Relaxed structures: Cd2MnSeTe2

Biaxial strain was applied to Cd2MnSeTe2 in the (001) plane. Positive strain is tensile. Indices refer to the conventional cell of the ordered crystal (Imm2). On the tetragonal axes of the simpler crystal in which Mn and Cd aren't told apart, (001) is of the type {001}. The atoms and the rest of the lattice relaxed, so that the only stress is the imposed one.

Cd2MnSeTe2 (Imm2), spin-polarized, relaxed in PBEsol (VASP):
{"group": "Imm2", "cell": {"a": 4.456, "b": 4.467, "c": 18.51}, "sites": [["Cd", "2b", 0, 0.5, 0.345], ["Cd", "2b", 0, 0.5, 0.6634], ["Mn", "2b", 0, 0.5, 0.9897], ["Se", "2a", 0, 0, 0.9251], ["Te", "2a", 0, 0, 0.2546], ["Te", "2a", 0, 0, 0.5721]]}

Cd2MnSeTe2 (Imm2), -1% biaxial strain in the (001) plane, spin-polarized, relaxed in PBEsol (VASP):
{"group": "Imm2", "cell": {"a": 4.411, "b": 4.422, "c": 18.784}, "sites": [["Cd", "2b", 0, 0.5, 0.3447], ["Cd", "2b", 0, 0.5, 0.6635], ["Mn", "2b", 0, 0.5, 0.99], ["Se", "2a", 0, 0, 0.9248], ["Te", "2a", 0, 0, 0.2545], ["Te", "2a", 0, 0, 0.5724]]}

Cd2MnSeTe2 (Imm2), -2% biaxial strain in the (001) plane, spin-polarized, relaxed in PBEsol (VASP):
{"group": "Imm2", "cell": {"a": 4.367, "b": 4.377, "c": 19.056}, "sites": [["Cd", "2a", 0, 0, 0.3445], ["Cd", "2a", 0, 0, 0.6636], ["Mn", "2a", 0, 0, 0.9903], ["Se", "2b", 0, 0.5, 0.9245], ["Te", "2b", 0, 0.5, 0.2544], ["Te", "2b", 0, 0.5, 0.5727]]}

Cd2MnSeTe2 (Imm2), -3% biaxial strain in the (001) plane, spin-polarized, relaxed in PBEsol (VASP):
{"group": "Imm2", "cell": {"a": 4.322, "b": 4.333, "c": 19.32}, "sites": [["Cd", "2b", 0, 0.5, 0.3442], ["Cd", "2b", 0, 0.5, 0.6638], ["Mn", "2b", 0, 0.5, 0.9906], ["Se", "2a", 0, 0, 0.9243], ["Te", "2a", 0, 0, 0.2543], ["Te", "2a", 0, 0, 0.573]]}

Cd2MnSeTe2 (Imm2), -3% biaxial strain in the (001) plane, other dimensions held, spin-polarized, relaxed in PBEsol (VASP):
{"group": "Imm2", "cell": {"a": 4.322, "b": 4.333, "c": 18.509}, "sites": [["Cd", "2a", 0, 0, 0.3451], ["Cd", "2a", 0, 0, 0.6634], ["Mn", "2a", 0, 0, 0.9897], ["Se", "2b", 0, 0.5, 0.9251], ["Te", "2b", 0, 0.5, 0.2546], ["Te", "2b", 0, 0.5, 0.5721]]}
